Relaxed structures: Fe3Ge

In Fe3Ge, one Fe atom in 24 (next to 8 Fe) was replaced by Ag, Cd or Au. All runs used one cell of 32 atoms, in which the atoms and the lattice relaxed.

Ag substituting for Fe (next to 8 Fe) in Fe3Ge (Fm-3m), 1 in 24, spin-polarized, relaxed in PBEsol:
{"group": "Fm-3m", "cell": {"a": 11.331}, "sites": [["Ag", "4a", 0, 0, 0], ["Fe", "4b", 0, 0, 0.5], ["Fe", "24d", 0, 0.25, 0.25], ["Fe", "32f", 0.1252, 0.1252, 0.3748], ["Fe", "32f", 0.1273, 0.1273, 0.1273], ["Ge", "8c", 0.25, 0.25, 0.25], ["Ge", "24e", 0, 0, 0.2532]]}

Cd substituting for Fe (next to 8 Fe) in Fe3Ge (Fm-3m), 1 in 24, spin-polarized, relaxed in PBEsol:
{"group": "Fm-3m", "cell": {"a": 11.34}, "sites": [["Cd", "4a", 0, 0, 0], ["Fe", "4b", 0, 0, 0.5], ["Fe", "24d", 0, 0.25, 0.25], ["Fe", "32f", 0.1252, 0.1252, 0.3748], ["Fe", "32f", 0.1285, 0.1285, 0.1285], ["Ge", "8c", 0.25, 0.25, 0.25], ["Ge", "24e", 0, 0, 0.2535]]}

Au substituting for Fe (next to 8 Fe) in Fe3Ge (Fm-3m), 1 in 24, spin-polarized, relaxed in PBEsol:
{"group": "Fm-3m", "cell": {"a": 11.343}, "sites": [["Au", "4a", 0, 0, 0], ["Fe", "4b", 0, 0, 0.5], ["Fe", "24d", 0, 0.25, 0.25], ["Fe", "32f", 0.1252, 0.1252, 0.3748], ["Fe", "32f", 0.1274, 0.1274, 0.1274], ["Ge", "8c", 0.25, 0.25, 0.25], ["Ge", "24e", 0, 0, 0.2544]]}
